Relaxed structures: SrO2

The crystal structure of SrO2 at 4 GPa was changed from I4/mmm to fluorite, Cmmm or rutile. The composition was held, and the atoms and the lattice relaxed at 4 GPa within each structure's symmetry.

SrO2 (I4/mmm), at 4 GPa, relaxed in r2SCAN (VASP):
{"group": "I4/mmm", "cell": {"a": 3.504, "c": 6.571}, "sites": [["O", "4e", 0, 0, 0.3864], ["Sr", "2a", 0, 0, 0]]}

SrO2 (I4/mmm), at 4 GPa, relaxed in PBEsol (GPAW):
{"group": "I4/mmm", "cell": {"a": 3.479, "c": 6.499}, "sites": [["O", "4e", 0, 0, 0.3867], ["Sr", "2a", 0, 0, 0]]}

SrO2 (I4/mmm), at 4 GPa, relaxed in LDA (Quantum ESPRESSO):
{"group": "I4/mmm", "cell": {"a": 3.437, "c": 6.388}, "sites": [["O", "4e", 0, 0, 0.3853], ["Sr", "2a", 0, 0, 0]]}

SrO2 (I4/mmm), at 4 GPa, relaxed in rev-vdW-DF2 (CP2K):
{"group": "I4/mmm", "cell": {"a": 3.503, "c": 6.61}, "sites": [["O", "4e", 0, 0, 0.3856], ["Sr", "2a", 0, 0, 0]]}

SrO2 (Fm-3m), at 4 GPa, relaxed in r2SCAN (VASP):
{"group": "Fm-3m", "cell": {"a": 5.755}, "sites": [["O", "8c", 0.25, 0.25, 0.25], ["Sr", "4a", 0, 0, 0]]}

SrO2 (Fm-3m), at 4 GPa, relaxed in PBEsol (GPAW):
{"group": "Fm-3m", "cell": {"a": 5.699}, "sites": [["O", "8c", 0.25, 0.25, 0.25], ["Sr", "4a", 0, 0, 0]]}

SrO2 (Fm-3m), at 4 GPa, relaxed in LDA (Quantum ESPRESSO):
{"group": "Fm-3m", "cell": {"a": 5.612}, "sites": [["O", "8c", 0.25, 0.25, 0.25], ["Sr", "4a", 0, 0, 0]]}

SrO2 (Fm-3m), at 4 GPa, relaxed in rev-vdW-DF2 (CP2K):
{"group": "Fm-3m", "cell": {"a": 5.762}, "sites": [["O", "8c", 0.25, 0.25, 0.25], ["Sr", "4a", 0, 0, 0]]}

SrO2 (Cmmm), at 4 GPa, relaxed in r2SCAN (VASP):
{"group": "Cmmm", "cell": {"a": 3.569, "b": 7.028, "c": 3.304}, "sites": [["O", "4j", 0, 0.1082, 0.5], ["Sr", "2b", 0, 0.5, 0]]}

SrO2 (Cmmm), at 4 GPa, relaxed in PBEsol (GPAW):
{"group": "Cmmm", "cell": {"a": 3.536, "b": 6.978, "c": 3.288}, "sites": [["O", "4j", 0, 0.1077, 0.5], ["Sr", "2b", 0, 0.5, 0]]}

SrO2 (Cmmm), at 4 GPa, relaxed in LDA (Quantum ESPRESSO):
{"group": "Cmmm", "cell": {"a": 3.519, "b": 6.765, "c": 3.232}, "sites": [["O", "4j", 0, 0.1106, 0.5], ["Sr", "2b", 0, 0.5, 0]]}

SrO2 (Cmmm), at 4 GPa, relaxed in rev-vdW-DF2 (CP2K):
{"group": "Cmmm", "cell": {"a": 3.572, "b": 7.007, "c": 3.311}, "sites": [["O", "4j", 0, 0.1103, 0.5], ["Sr", "2b", 0, 0.5, 0]]}
